Crystal record: C6H14N4O4Te2 (P-1)

This crystal was built from C6H14N4O4S2 (P-1) by replacing S by Te.

The geometry is from r2SCAN+D3(BJ) (our DFT code, 500 eV cutoff) under symmetry constraints. Single-point runs followed with the hybrid HSE06+D3(BJ) (our DFT code). Values from rVV10 (our DFT code) follow a separate relaxation.

Computing times, on virtual CPUs of a shared AMD EPYC server
Method | k-points | One run
r2SCAN+D3(BJ) (our DFT code) | 4×3×3 | 63 s on 1 CPU
r2SCAN+D3(BJ) (GPAW) | 4×3×3 | not given
rVV10 (our DFT code) | 4×3×3 | 58 s on 1 CPU
r2SCAN+D3(BJ)-ATM (our DFT code) | 4×3×3 | 37 s on 1 CPU
RS-DDH (our DFT code) | 2×2×2 | 73 s on 1 CPU
HSE06+D3(BJ) (our DFT code) | 3×2×2 | 93 s on 1 CPU
One run is the wall time to compute the 30-atom cell from scratch, at fixed geometry with those k-points, plus any analysis of its bands, orbitals and charges, which differs between methods. One run of RS-DDH (our DFT code) leaves out the run for its permittivity. Semilocal runs correct the energies, forces and stresses of HSE06+D3(BJ) (our DFT code) for a coarse k-mesh, and a single run's time leaves them out.

Spin-orbit coupling is left out of the properties listed below, though the crystal holds Te. The formation energy's elemental references include diamond-cubic C. The HSE06+D3(BJ) k-mesh is coarse, which can put its gap about 0.05 eV off.

Band gap (eV): r2SCAN+D3(BJ) gives 1.85, HSE06+D3(BJ) gives 2.62, rVV10 gives 1.43
Formation energy (eV/atom): r2SCAN+D3(BJ) gives −0.363, rVV10 gives −0.357
Volume per atom (Å³): r2SCAN+D3(BJ) gives 11.68, rVV10 gives 11.65
Bulk modulus (GPa): rVV10 gives 11

In r2SCAN+D3(BJ) the gap is indirect; the valence edge is mainly Te p; the conduction edge is mainly C p and O p. The hybrid RS-DDH in our DFT code disagrees on the band gap, giving 3.88 eV.

At 0 K, rVV10 finds no imaginary vibration at the zone centre.

Triclinic, P-1 (No. 2), with a = 6.182 Å, b = 7.851 Å, c = 8.539 Å, α = 102.2°, β = 103.6°, γ = 112.6°
H 2i (0.173, 0.765, 0.198), 2i (0.305, 0.875, 0.064), 2i (0.580, 0.242, 0.561), 2i (0.254, 0.119, 0.498), 2i (0.620, 0.545, 0.194), 2i (0.491, 0.284, 0.131), 2i (0.358, 0.407, 0.248)
C 2i (0.447, 0.113, 0.724), 2i (0.070, 0.492, 0.583), 2i (0.529, 0.417, 0.229)
N 2i (0.327, 0.833, 0.169), 2i (0.425, 0.161, 0.584)
O 2i (0.033, 0.585, 0.329), 2i (0.312, 0.570, 0.610)
Te 2i (0.870, 0.037, 0.218)